Tetragonal SrHf2Pt2 from first principles

This crystal was modelled from SrZr2Pt2 (I4/mmm) by replacing Zr by Hf.

The geometry is from r2SCAN (our DFT code, 500 eV cutoff) under symmetry constraints. Values from PBEsol (our DFT code) follow a separate relaxation.

Computing times, on virtual CPUs of a shared AMD EPYC server
Method | k-points | One run
r2SCAN (our DFT code) | 9×9×9 | 68 s on 1 CPU
PBEsol (our DFT code) | 9×9×9 | 38 s on 1 CPU
MS2 (GPAW) | 9×9×9 | not given
MS1 (VASP) | 9×9×9 | not given
HSE06 (our DFT code) | 7×7×7 | 51 s on 6 CPUs
HSE12s (our DFT code) | 7×7×7 | 80 s on 6 CPUs
One run is the wall time to compute the 5-atom cell from scratch, at fixed geometry with those k-points, plus any analysis of its bands, orbitals and charges, which differs between methods.

The plasma energy is the unscreened one, from the bands' slopes on the Fermi surface, which was sampled on a fine grid of its own, and not on the k-mesh. It is not the plasmon's energy, which is shifted by transitions between bands. Among metals that have been measured, Drude fits to optical data mostly come within 10% of such values for simple and noble metals. They are up to about 40% lower for transition metals and their compounds, and lower still for strongly correlated ones. The mean over directions is a root mean square. Spin-orbit coupling can matter with Hf and Pt: in tests on metals with 5d elements, it lowered the plasma energy by 5% typically and 17% at most. The resistivity is only the part that phonons cause in a perfect, ordered crystal, by the Boltzmann equation with harmonic phonons and no thermal expansion. In tests, half of 74 compounds measured 1.1 to 2 times r2SCAN's value, or 1.2 to 2.1 times PBEsol's, in part from their defects. A quarter measured more, carbides often several times as much, and a few about a third less than was computed. Spin-orbit coupling is left out, and can matter with Hf or Pt: in tests with Ta, W, Re, Ir and Pt, leaving it out put the resistivity 4 to 36% low. The mean over directions is the inverse of the mean conductivity, and is near a polycrystal's value.

The crystal is tetragonal, I4/mmm (No. 139), with a = 4.627 Å, c = 10.917 Å. Its sites are Sr 2a (0, 0, 0); Hf 4d (0, 1/2, 1/4); Pt 4e (0, 0, 0.3753).

Method | Formation energy (eV/atom) | Volume per atom (Å³) | Resistivity from phonons at 300 K (mean over directions), in μΩ cm | Drude plasma energy (mean over directions), in eV
r2SCAN | −0.916 | 23.37 | 23.9 | 3.38
PBEsol | −0.807 | 22.84 | 20.8 | 3.46

It has no band gap in r2SCAN. It has none in HSE06 or HSE12s either.

At 0 K, r2SCAN finds no imaginary vibration in a supercell of 135 atoms.